Relaxed structures: Ba2TiSnO6

Biaxial strain was applied to Ba2TiSnO6 in the (001) plane. Positive strain is tensile. The atoms and the rest of the lattice relaxed, so that the only stress is the imposed one.

Ba2TiSnO6 (Pmm2), relaxed in PBE (VASP):
{"group": "Pmm2", "cell": {"a": 4.101, "b": 8.147, "c": 4.177}, "sites": [["Ba", "2h", 0.5, 0.2564, 0.4185], ["O", "1a", 0, 0, 0.4285], ["O", "1b", 0, 0.5, 0.4566], ["O", "1c", 0.5, 0, 0.9278], ["O", "1d", 0.5, 0.5, 0.9352], ["O", "2g", 0, 0.2592, 0.9372], ["Sn", "1a", 0, 0, 0.927], ["Ti", "1b", 0, 0.5, 0.8936]]}

Ba2TiSnO6 (Pmm2), -2% biaxial strain in the (001) plane, relaxed in PBE (VASP):
{"group": "Pmm2", "cell": {"a": 4.019, "b": 7.984, "c": 4.259}, "sites": [["Ba", "2h", 0.5, 0.2556, 0.4159], ["O", "1a", 0, 0, 0.4284], ["O", "1b", 0, 0.5, 0.4613], ["O", "1c", 0.5, 0, 0.9273], ["O", "1d", 0.5, 0.5, 0.9369], ["O", "2g", 0, 0.2588, 0.9398], ["Sn", "1a", 0, 0, 0.9253], ["Ti", "1b", 0, 0.5, 0.8893]]}

Ba2TiSnO6 (Pmm2), -1% biaxial strain in the (001) plane, relaxed in PBE (VASP):
{"group": "Pmm2", "cell": {"a": 4.06, "b": 8.066, "c": 4.216}, "sites": [["Ba", "2h", 0.5, 0.256, 0.4174], ["O", "1a", 0, 0, 0.4284], ["O", "1b", 0, 0.5, 0.4588], ["O", "1c", 0.5, 0, 0.9275], ["O", "1d", 0.5, 0.5, 0.9359], ["O", "2g", 0, 0.259, 0.9383], ["Sn", "1a", 0, 0, 0.9264], ["Ti", "1b", 0, 0.5, 0.8915]]}

Ba2TiSnO6 (Pmm2), +1% biaxial strain in the (001) plane, relaxed in PBE (VASP):
{"group": "Pmm2", "cell": {"a": 4.142, "b": 8.229, "c": 4.142}, "sites": [["Ba", "2h", 0.5, 0.2568, 0.4192], ["O", "1a", 0, 0, 0.4286], ["O", "1b", 0, 0.5, 0.4546], ["O", "1c", 0.5, 0, 0.9281], ["O", "1d", 0.5, 0.5, 0.9346], ["O", "2g", 0, 0.2595, 0.9364], ["Sn", "1a", 0, 0, 0.9275], ["Ti", "1b", 0, 0.5, 0.8954]]}

Ba2TiSnO6 (Pmm2), +2% biaxial strain in the (001) plane, relaxed in PBE (VASP):
{"group": "Pmm2", "cell": {"a": 4.183, "b": 8.31, "c": 4.11}, "sites": [["Ba", "2h", 0.5, 0.2573, 0.4198], ["O", "1a", 0, 0, 0.4286], ["O", "1b", 0, 0.5, 0.4529], ["O", "1c", 0.5, 0, 0.9284], ["O", "1d", 0.5, 0.5, 0.9341], ["O", "2g", 0, 0.2598, 0.9357], ["Sn", "1a", 0, 0, 0.9278], ["Ti", "1b", 0, 0.5, 0.8972]]}

Ba2TiSnO6 (Pmm2), +2% biaxial strain in the (001) plane, other dimensions held, relaxed in PBE (VASP):
{"group": "Pmm2", "cell": {"a": 4.183, "b": 8.31, "c": 4.177}, "sites": [["Ba", "2h", 0.5, 0.2568, 0.4173], ["O", "1a", 0, 0, 0.4285], ["O", "1b", 0, 0.5, 0.4589], ["O", "1c", 0.5, 0, 0.9286], ["O", "1d", 0.5, 0.5, 0.9352], ["O", "2g", 0, 0.2597, 0.9371], ["Sn", "1a", 0, 0, 0.9271], ["Ti", "1b", 0, 0.5, 0.8929]]}
